Relaxed structures: WMoO6

Biaxial strain was applied to WMoO6 in the (001) plane. Positive strain is tensile. Indices refer to the conventional cell of the ordered crystal (P21). The atoms and the rest of the lattice relaxed, so that the only stress is the imposed one.

WMoO6 (P21), -2% biaxial strain in the (001) plane, relaxed in PBEsol (VASP):
{"group": "P2_1", "cell": {"a": 3.822, "b": 7.449, "c": 7.655, "beta": 90.01}, "sites": [["Mo", "2a", 0.0579, 0.2311, 0.0286], ["O", "2a", 0.0009, 0.5021, 0.4671], ["O", "2a", 0.0049, 0.7861, 0.2401], ["O", "2a", 0.0055, 0.0016, 0.9693], ["O", "2a", 0.0069, 0.2181, 0.2572], ["O", "2a", 0.4881, 0.7537, 0.9904], ["O", "2a", 0.4889, 0.2548, 0.5079], ["W", "2a", 0.0405, 0.7524, 0.4696]]}

WMoO6 (P21), -1% biaxial strain in the (001) plane, relaxed in PBEsol (VASP):
{"group": "P2_1", "cell": {"a": 3.862, "b": 7.525, "c": 7.638, "beta": 90.03}, "sites": [["Mo", "2a", 0.062, 0.231, 0.0259], ["O", "2a", 0.0011, 0.5037, 0.4827], ["O", "2a", 0.0053, 0.771, 0.2407], ["O", "2a", 0.0063, 0.2354, 0.2565], ["O", "2a", 0.0065, 0.0006, 0.9848], ["O", "2a", 0.489, 0.2553, 0.5081], ["O", "2a", 0.4894, 0.7513, 0.9911], ["W", "2a", 0.0474, 0.7517, 0.4733]]}

WMoO6 (P21), +1% biaxial strain in the (001) plane, relaxed in PBEsol (VASP):
{"group": "P2_1", "cell": {"a": 3.94, "b": 7.677, "c": 7.409, "beta": 90.0}, "sites": [["Mo", "2a", 0.0707, 0.2156, 0.9999], ["O", "2a", 0.0004, 0.7701, 0.2473], ["O", "2a", 0.001, 0.2328, 0.2495], ["O", "2a", 0.0057, 0.012, 0.5186], ["O", "2a", 0.0103, 0.9906, 0.9805], ["O", "2a", 0.4905, 0.2654, 0.4998], ["O", "2a", 0.4912, 0.7347, 0.0003], ["W", "2a", 0.0586, 0.7789, 0.4995]]}

WMoO6 (P21), +2% biaxial strain in the (001) plane, relaxed in PBEsol (VASP):
{"group": "P2_1", "cell": {"a": 3.979, "b": 7.753, "c": 7.403, "beta": 90.0}, "sites": [["Mo", "2a", 0.0725, 0.2134, 0], ["O", "2a", 0.0007, 0.2514, 0.2484], ["O", "2a", 0.0008, 0.2512, 0.7516], ["O", "2a", 0.0064, 0.0124, 0.4999], ["O", "2a", 0.0109, 0.9902, 0.0001], ["O", "2a", 0.4935, 0.2677, 0.5], ["O", "2a", 0.494, 0.732, 0], ["W", "2a", 0.0609, 0.7817, 0.5]]}

WMoO6 (P21), +2% biaxial strain in the (001) plane, other dimensions held, relaxed in PBEsol (VASP):
{"group": "P2_1", "cell": {"a": 3.979, "b": 7.753, "c": 7.427, "beta": 90.02}, "sites": [["Mo", "2a", 0.0716, 0.2144, 0], ["O", "2a", 0.0008, 0.2508, 0.2485], ["O", "2a", 0.0008, 0.2516, 0.7515], ["O", "2a", 0.0062, 0.0116, 0.5004], ["O", "2a", 0.0107, 0.9911, 0.9996], ["O", "2a", 0.4942, 0.2667, 0.5], ["O", "2a", 0.4949, 0.7332, 0], ["W", "2a", 0.06, 0.7807, 0.5]]}
